Crystal record: LaB8 (P6/mmm)

This crystal was built from LaC8 (P6/mmm) by replacing C by B.

How was it computed?
VASP relaxed the cell in r2SCAN, with PBE PAW potentials (B, La), a 520 eV cutoff, Gaussian smearing of 0.1 eV. A copy was also relaxed with the hybrid HSE06 (VASP), PBEsol (VASP) and the machine-learned potential MACE-MPA-0.

Computing times, on virtual CPUs of a shared Intel Xeon server
Method | k-points | One run
r2SCAN (VASP) | 8×8×7 | not given
r2SCAN (GPAW) | 8×8×7 | 2.9 min on 2 CPUs
PBEsol (VASP) | 8×8×7 | not given
MS2 (GPAW) | 8×8×7 | 2 min on 4 CPUs
HSE12 (VASP) | 8×8×8 | not given
HSE06 (VASP) | 8×8×8 | not given
MACE-MPA-0 | n/a | 1.1 s on 1 CPU
One run is the wall time to compute the 9-atom cell from scratch, at fixed geometry with those k-points, plus any analysis of its bands, orbitals and charges, which differs between methods. HSE12 (VASP) takes its exact exchange from every second k-point along each axis. HSE06 (VASP) takes its exact exchange from every second k-point along each axis.

A machine-learned potential finds that this structure, once disturbed, distorts and gains at least 540 meV per atom. HSE06 tends to make a metal's bands too wide and its moments too large, so a GGA is often nearer to measurement. The density of states is a broadened average over interpolated bands, and can be 20% or more from the value at the Fermi level itself.

Where are the atoms?
The crystal is hexagonal (P6/mmm). Its primitive cell in POSCAR format:
LaB8
1.0
5.8448 0 0
-2.9224 5.0617 0
0 0 4.6861
B La
8 1
Direct
0.3333 0.6667 0.5
0.6667 0.3333 0.5
0.1663 0.3326 0.5
0.8337 0.6674 0.5
0.8337 0.1663 0.5
0.1663 0.8337 0.5
0.6674 0.8337 0.5
0.3326 0.1663 0.5
0 0 0

What does the calculation predict?
Formation energy (eV/atom): r2SCAN gives 0.509, HSE06 gives 0.636, PBEsol gives 0.609, MACE-MPA-0 gives 0.442
Volume per atom (Å³): r2SCAN gives 15.40, HSE06 gives 15.38, PBEsol gives 15.05, MACE-MPA-0 gives 14.65
Density of states within 0.4 eV of E_F (states/eV per atom): r2SCAN gives 0.36, HSE06 gives 0.28, PBEsol gives 0.40

It has no band gap in r2SCAN, and the states at the Fermi level are mainly B p. It has none in HSE12 or HSE06 either.

What is known of its stability?
At 0 K, PBEsol finds it unstable against strain. In r2SCAN it is unstable against its elements.